Relaxed structures: Sc4CuAuAg6

In Sc4CuAuAg6, every Cu atom was replaced by Zn or Pt. Each began in the structure of Sc4CuAuAg6, and the atoms and the lattice relaxed within its symmetry.

Sc4CuAuAg6 (I4mm), relaxed in vdW-DF3-opt1 (Quantum ESPRESSO):
{"group": "I4mm", "cell": {"a": 4.933, "c": 17.463}, "sites": [["Ag", "2a", 0, 0, 0.4118], ["Ag", "2a", 0, 0, 0.9171], ["Ag", "4b", 0, 0.5, 0.1626], ["Ag", "4b", 0, 0.5, 0.3304], ["Au", "2a", 0, 0, 0.5775], ["Cu", "2a", 0, 0, 0.0795], ["Sc", "2a", 0, 0, 0.2444], ["Sc", "2a", 0, 0, 0.7459], ["Sc", "4b", 0, 0.5, 0.0008]]}

Sc4CuAuAg6 (I4mm), relaxed in r2SCAN+rVV10+SOC (our DFT code):
{"group": "I4mm", "cell": {"a": 4.929, "c": 17.576}, "sites": [["Ag", "2a", 0, 0, 0.4117], ["Ag", "2a", 0, 0, 0.9166], ["Ag", "4b", 0, 0.5, 0.1621], ["Ag", "4b", 0, 0.5, 0.3307], ["Au", "2a", 0, 0, 0.5774], ["Cu", "2a", 0, 0, 0.0802], ["Sc", "2a", 0, 0, 0.2447], ["Sc", "2a", 0, 0, 0.7452], ["Sc", "4b", 0, 0.5, 0.0012]]}

Sc4CuAuAg6 (I4mm), relaxed in HSE06 (our DFT code):
{"group": "I4mm", "cell": {"a": 4.975, "c": 17.792}, "sites": [["Ag", "2a", 0, 0, 0.4123], ["Ag", "2a", 0, 0, 0.9167], ["Ag", "4b", 0, 0.5, 0.1621], ["Ag", "4b", 0, 0.5, 0.3304], ["Au", "2a", 0, 0, 0.5775], ["Cu", "2a", 0, 0, 0.0801], ["Sc", "2a", 0, 0, 0.2449], ["Sc", "2a", 0, 0, 0.7446], ["Sc", "4b", 0, 0.5, 0.0013]]}

Sc4ZnAuAg6 (I4mm), relaxed in PBEsol (our DFT code):
{"group": "I4mm", "cell": {"a": 4.928, "c": 17.582}, "sites": [["Ag", "2a", 0, 0, 0.4115], ["Ag", "2a", 0, 0, 0.9151], ["Ag", "4b", 0, 0.5, 0.1622], ["Ag", "4b", 0, 0.5, 0.3308], ["Au", "2a", 0, 0, 0.5762], ["Sc", "2a", 0, 0, 0.2482], ["Sc", "2a", 0, 0, 0.7463], ["Sc", "4b", 0, 0.5, 0.4981], ["Zn", "2a", 0, 0, 0.0843]]}

Sc4ZnAuAg6 (I4mm), relaxed in vdW-DF3-opt1 (Quantum ESPRESSO):
{"group": "I4mm", "cell": {"a": 4.945, "c": 17.578}, "sites": [["Ag", "2a", 0, 0, 0.4115], ["Ag", "2a", 0, 0, 0.9157], ["Ag", "4b", 0, 0.5, 0.1625], ["Ag", "4b", 0, 0.5, 0.3305], ["Au", "2a", 0, 0, 0.576], ["Sc", "2a", 0, 0, 0.2478], ["Sc", "2a", 0, 0, 0.7464], ["Sc", "4b", 0, 0.5, 0.4983], ["Zn", "2a", 0, 0, 0.0838]]}

Sc4ZnAuAg6 (I4mm), relaxed in r2SCAN+rVV10+SOC (our DFT code):
{"group": "I4mm", "cell": {"a": 4.938, "c": 17.71}, "sites": [["Ag", "2a", 0, 0, 0.4114], ["Ag", "2a", 0, 0, 0.9148], ["Ag", "4b", 0, 0.5, 0.162], ["Ag", "4b", 0, 0.5, 0.331], ["Au", "2a", 0, 0, 0.5757], ["Sc", "2a", 0, 0, 0.2484], ["Sc", "2a", 0, 0, 0.7461], ["Sc", "4b", 0, 0.5, 0.4984], ["Zn", "2a", 0, 0, 0.0847]]}

Sc4ZnAuAg6 (I4mm), relaxed in HSE06 (our DFT code):
{"group": "I4mm", "cell": {"a": 4.982, "c": 17.926}, "sites": [["Ag", "2a", 0, 0, 0.4118], ["Ag", "2a", 0, 0, 0.9147], ["Ag", "4b", 0, 0.5, 0.1621], ["Ag", "4b", 0, 0.5, 0.3309], ["Au", "2a", 0, 0, 0.5754], ["Sc", "2a", 0, 0, 0.2493], ["Sc", "2a", 0, 0, 0.7464], ["Sc", "4b", 0, 0.5, 0.4978], ["Zn", "2a", 0, 0, 0.0847]]}

Sc4PtAuAg6 (I4mm), relaxed in PBEsol (our DFT code):
{"group": "I4mm", "cell": {"a": 4.937, "c": 17.52}, "sites": [["Ag", "2a", 0, 0, 0.4124], ["Ag", "2a", 0, 0, 0.912], ["Ag", "4b", 0, 0.5, 0.1648], ["Ag", "4b", 0, 0.5, 0.3307], ["Au", "2a", 0, 0, 0.5795], ["Pt", "2a", 0, 0, 0.0744], ["Sc", "2a", 0, 0, 0.2432], ["Sc", "2a", 0, 0, 0.7463], ["Sc", "4b", 0, 0.5, 0.0025]]}

Sc4PtAuAg6 (I4mm), relaxed in vdW-DF3-opt1 (Quantum ESPRESSO):
{"group": "I4mm", "cell": {"a": 4.953, "c": 17.541}, "sites": [["Ag", "2a", 0, 0, 0.4126], ["Ag", "2a", 0, 0, 0.912], ["Ag", "4b", 0, 0.5, 0.1652], ["Ag", "4b", 0, 0.5, 0.3305], ["Au", "2a", 0, 0, 0.5792], ["Pt", "2a", 0, 0, 0.0741], ["Sc", "2a", 0, 0, 0.2432], ["Sc", "2a", 0, 0, 0.7463], ["Sc", "4b", 0, 0.5, 0.0025]]}

Sc4PtAuAg6 (I4mm), relaxed in r2SCAN+rVV10+SOC (our DFT code):
{"group": "I4mm", "cell": {"a": 4.949, "c": 17.634}, "sites": [["Ag", "2a", 0, 0, 0.4123], ["Ag", "2a", 0, 0, 0.912], ["Ag", "4b", 0, 0.5, 0.1647], ["Ag", "4b", 0, 0.5, 0.3308], ["Au", "2a", 0, 0, 0.5793], ["Pt", "2a", 0, 0, 0.0742], ["Sc", "2a", 0, 0, 0.243], ["Sc", "2a", 0, 0, 0.7459], ["Sc", "4b", 0, 0.5, 0.0031]]}

Sc4PtAuAg6 (I4mm), relaxed in HSE06 (our DFT code):
{"group": "I4mm", "cell": {"a": 4.986, "c": 17.874}, "sites": [["Ag", "2a", 0, 0, 0.4129], ["Ag", "2a", 0, 0, 0.9125], ["Ag", "4b", 0, 0.5, 0.1647], ["Ag", "4b", 0, 0.5, 0.3303], ["Au", "2a", 0, 0, 0.5794], ["Pt", "2a", 0, 0, 0.0734], ["Sc", "2a", 0, 0, 0.2424], ["Sc", "2a", 0, 0, 0.7457], ["Sc", "4b", 0, 0.5, 0.0038]]}
